Relaxed structures: Hf5N5O2

One point defect at a time was put into Hf5N5O2: O vacancy; Hf vacancy (next to 5 N and 1 O). The perfect cell has 36 atoms. Its lattice was held, and the atoms relaxed.

A neutral O vacancy in Hf5N5O2 (C2/m), 36-atom cell, relaxed in r2SCAN (VASP):
35
Lattice="-5.1749 -4.5762 0.0039 -5.1749 4.5762 0.0039 2.4224 0 -8.7321" pbc="T T T"
N -1.285 -3.07 -8.296
N -1.279 0 -8.261
N -1.285 3.07 -8.296
Hf -0.151 -1.525 -7.105
Hf -5.323 0 -7.075
Hf -0.151 1.525 -7.105
O -3.744 -1.535 -6.867
O 1.437 0 -6.868
O -3.744 1.535 -6.867
N -6.321 -1.53 -5.653
N -6.321 1.53 -5.653
N -1.131 0 -5.633
Hf -2.599 -1.524 -5.024
Hf -7.781 0 -5.02
Hf -2.599 1.524 -5.024
N -3.962 0 -4.374
N -3.924 -3.061 -4.271
N -3.924 3.061 -4.271
Hf -5.309 -1.524 -3.675
Hf -0.136 0 -3.68
Hf -5.309 1.524 -3.675
N -1.595 -1.526 -3.088
N -6.762 0 -3.076
N -1.595 1.526 -3.088
O -4.186 -1.498 -1.85
O -4.186 1.498 -1.85
Hf -7.809 -1.527 -1.691
Hf -2.588 0 -1.667
Hf -7.809 1.527 -1.691
N -6.679 -3.047 -0.451
N -6.668 0 -0.464
N -6.679 3.047 -0.451
Hf -5.196 -1.521 -0.007
Hf 0.002 0 -0.016
Hf -5.196 1.521 -0.007

A neutral O vacancy in Hf5N5O2 (C2/m), 36-atom cell, relaxed in PBE (VASP):
35
Lattice="-5.2037 -4.603 0.003 -5.2037 4.603 0.003 2.4344 0 -8.7851" pbc="T T T"
N -1.295 -3.088 -8.343
N -1.288 0 -8.311
N -1.295 3.088 -8.343
Hf -0.156 -1.535 -7.149
Hf -5.357 0 -7.118
Hf -0.156 1.535 -7.149
O -3.769 -1.544 -6.91
O 1.442 0 -6.909
O -3.769 1.544 -6.91
N -6.36 -1.539 -5.691
N -1.14 0 -5.671
N -6.36 1.539 -5.691
Hf -2.611 -1.533 -5.053
Hf -2.611 1.533 -5.053
Hf -7.822 0 -5.048
N -3.985 0 -4.401
N -3.946 -3.079 -4.297
N -3.946 3.079 -4.297
Hf -5.34 -1.534 -3.698
Hf -0.14 0 -3.706
Hf -5.34 1.534 -3.698
N -1.601 -1.536 -3.104
N -6.799 0 -3.092
N -1.601 1.536 -3.104
O -4.206 -1.508 -1.863
O -4.206 1.508 -1.863
Hf -7.848 -1.537 -1.706
Hf -2.599 0 -1.678
Hf -7.848 1.537 -1.706
N -6.716 -3.065 -0.459
N -6.706 0 -0.472
N -6.716 3.065 -0.459
Hf -5.226 -1.531 -0.009
Hf 0.001 0 -0.015
Hf -5.226 1.531 -0.009

A neutral Hf vacancy (next to 5 N and 1 O) in Hf5N5O2 (C2/m), 36-atom cell, relaxed in r2SCAN (VASP):
35
Lattice="-5.1749 -4.5762 0.0039 -5.1749 4.5762 0.0039 2.4224 0 -8.7321" pbc="T T T"
Hf -7.932 0 -8.653
N -1.333 0 -8.276
N -1.335 -3.044 -8.249
N -1.335 3.044 -8.249
Hf -0.134 -1.509 -7.095
Hf -0.134 1.509 -7.095
O -3.761 -1.522 -6.895
O 1.303 0 -6.946
O -3.761 1.522 -6.895
Hf -5.394 0 -6.751
N -6.199 -1.66 -5.646
N -1.122 0 -5.649
N -6.199 1.66 -5.646
Hf -2.591 -1.641 -5.043
Hf -2.591 1.641 -5.043
N -4.043 0 -4.509
N -3.89 -2.942 -4.09
N -3.89 2.942 -4.09
Hf 0.065 0 -3.835
Hf -5.357 -1.512 -3.72
Hf -5.357 1.512 -3.72
N -1.583 -1.503 -3.121
N -1.583 1.503 -3.121
N -6.667 0 -2.837
Hf -7.885 -1.539 -1.786
O -4.157 -1.46 -1.84
O -9.376 0 -1.83
Hf -7.885 1.539 -1.786
O -4.157 1.46 -1.84
Hf -2.573 0 -1.725
N -6.684 0 -0.594
N -6.668 -3.044 -0.502
N -6.668 3.044 -0.502
Hf -5.208 -1.528 -0.03
Hf -5.208 1.528 -0.03

A neutral Hf vacancy (next to 5 N and 1 O) in Hf5N5O2 (C2/m), 36-atom cell, relaxed in PBE (VASP):
35
Lattice="-5.2037 -4.603 0.003 -5.2037 4.603 0.003 2.4344 0 -8.7851" pbc="T T T"
Hf -7.981 0 -8.709
N -1.343 -3.065 -8.292
N -1.342 0 -8.322
N -1.343 3.065 -8.292
Hf -0.14 -1.518 -7.135
Hf -0.14 1.518 -7.135
O 1.307 0 -6.988
O -3.786 -1.529 -6.937
O -3.786 1.529 -6.937
Hf -5.428 0 -6.802
N -6.24 -1.669 -5.683
N -1.132 0 -5.685
N -6.24 1.669 -5.683
Hf -2.607 -1.646 -5.073
Hf -2.607 1.646 -5.073
N -4.064 0 -4.533
N -3.913 -2.96 -4.121
N -3.913 2.96 -4.121
Hf 0.062 0 -3.856
Hf -5.391 -1.52 -3.748
Hf -5.391 1.52 -3.748
N -1.589 -1.511 -3.139
N -1.589 1.511 -3.139
N -6.699 0 -2.857
O -4.178 -1.472 -1.851
O -4.178 1.472 -1.851
Hf -7.921 -1.548 -1.796
O -9.425 0 -1.844
Hf -7.921 1.548 -1.796
Hf -2.588 0 -1.739
N -6.721 0 -0.6
N -6.704 -3.061 -0.51
N -6.704 3.061 -0.51
Hf -5.235 -1.537 -0.031
Hf -5.235 1.537 -0.031
